Relaxed structures: GaInAsSb

A uniaxial stress strained GaInAsSb along [010]. Positive strain is tensile. Indices refer to the conventional cell of the ordered crystal (Pmm2). On the tetragonal axes of the simpler crystal in which In and Ga aren't told apart, [010] is of the type <100>. The atoms and the rest of the lattice relaxed, so that the only stress is the imposed one.

GaInAsSb (Pmm2), -1% uniaxial strain along [010], relaxed in PBE (VASP):
{"group": "Pmm2", "cell": {"a": 4.355, "b": 4.362, "c": 6.256}, "sites": [["As", "1c", 0.5, 0, 0.2672], ["Ga", "1d", 0.5, 0.5, 0.484], ["In", "1a", 0, 0, 0.0173], ["Sb", "1b", 0, 0.5, 0.7314]]}

GaInAsSb (Pmm2), +1% uniaxial strain along [010], relaxed in PBE (VASP):
{"group": "Pmm2", "cell": {"a": 4.36, "b": 4.443, "c": 6.198}, "sites": [["As", "1b", 0, 0.5, 0.7342], ["Ga", "1d", 0.5, 0.5, 0.5148], ["In", "1a", 0, 0, 0.9809], ["Sb", "1c", 0.5, 0, 0.2701]]}

GaInAsSb (Pmm2), +2% uniaxial strain along [010], relaxed in PBE (VASP):
{"group": "Pmm2", "cell": {"a": 4.359, "b": 4.487, "c": 6.168}, "sites": [["As", "1b", 0, 0.5, 0.7349], ["Ga", "1d", 0.5, 0.5, 0.5142], ["In", "1a", 0, 0, 0.98], ["Sb", "1c", 0.5, 0, 0.2709]]}

GaInAsSb (Pmm2), +2% uniaxial strain along [010], other dimensions held, relaxed in PBE (VASP):
{"group": "Pmm2", "cell": {"a": 4.361, "b": 4.487, "c": 6.227}, "sites": [["As", "1b", 0, 0.5, 0.7349], ["Ga", "1d", 0.5, 0.5, 0.5141], ["In", "1a", 0, 0, 0.9803], ["Sb", "1c", 0.5, 0, 0.2706]]}
